Computed properties of Mo3VS2Se6 (P3m1)

This crystal was derived from Hf3TiS2Se6 (P3m1; itself made from HfSe2 by substitution) by replacing Ti by V, then replacing Hf by Mo.

How was it computed?
We optimised the atoms and lattice with plane-wave rev-vdW-DF2 in VASP, keeping the symmetry. We then ran the hybrid HSE06 (VASP) and r2SCAN+rVV10 (VASP) on the result.

Computing times, on virtual CPUs of a shared AMD EPYC server
Method | k-points | One run
rev-vdW-DF2 (VASP) | 10×10×2 | not given
r2SCAN+rVV10 (VASP) | 10×10×2 | not given
HSE06 (VASP) | 6×6×1 | not given
PBEsol+DMFT (w2dynamics) | 12×12×2 | 22 min on 16 CPUs
One run is the wall time to compute the 12-atom cell from scratch, at fixed geometry with those k-points, plus any analysis of its bands, orbitals and charges, which differs between methods. DMFT's k-points and times are for primitive cells, which can have fewer atoms, and one run covers its bands and all the iterations of its loop.

A machine-learned potential finds that this structure, once disturbed, distorts and gains at least 81 meV per atom. The formation energy's elemental references include the S8 molecule. The density of states is a broadened average over interpolated bands, and can be 20% or more from the value at the Fermi level itself. The spins were started parallel, and another order may lie lower.

What does the calculation predict?
Method | Formation energy (eV/atom) | Spin moment per atom (μB) | Volume per atom (Å³) | Density of states within 0.4 eV of E_F (states/eV per atom)
rev-vdW-DF2 | −0.601 | 0.02 | 19.47 | 0.51
HSE06 | n/a | 0.11 | n/a | n/a
r2SCAN+rVV10 | n/a | 0.08 | n/a | 0.50

It has no band gap in rev-vdW-DF2, and the states at the Fermi level are mainly Mo d and V d. Dynamical mean-field theory (PBEsol+DMFT in w2dynamics; U = 3.2 eV and J = 0.53 eV on Mo d; U = 4.9 eV and J = 0.64 eV on V d; a static U of 3 eV on S p and 3 eV on Se p) describes the paramagnet at 600 K. Such results depend on U and J, and some true Mott insulators stay metals. The paramagnet is a Fermi liquid. It has a mass enhancement of 1.3 and no large unscreened d moment.

Where are the atoms?
The crystal is trigonal, P3m1 (No. 156), with a = 3.264 Å, c = 25.314 Å. Its sites are S 1c (2/3, 1/3, 0.1839), 1c (2/3, 1/3, 0.6884); V 1a (0, 0, 0.7434); Se 1b (1/3, 2/3, 0.0680), 1c (2/3, 1/3, 0.4385), 1b (1/3, 2/3, 0.3133), 1b (1/3, 2/3, 0.5747), 1c (2/3, 1/3, 0.9316), 1b (1/3, 2/3, 0.8078); Mo 1a (0, 0, 0.9999), 1a (0, 0, 0.2440), 1a (0, 0, 0.5066).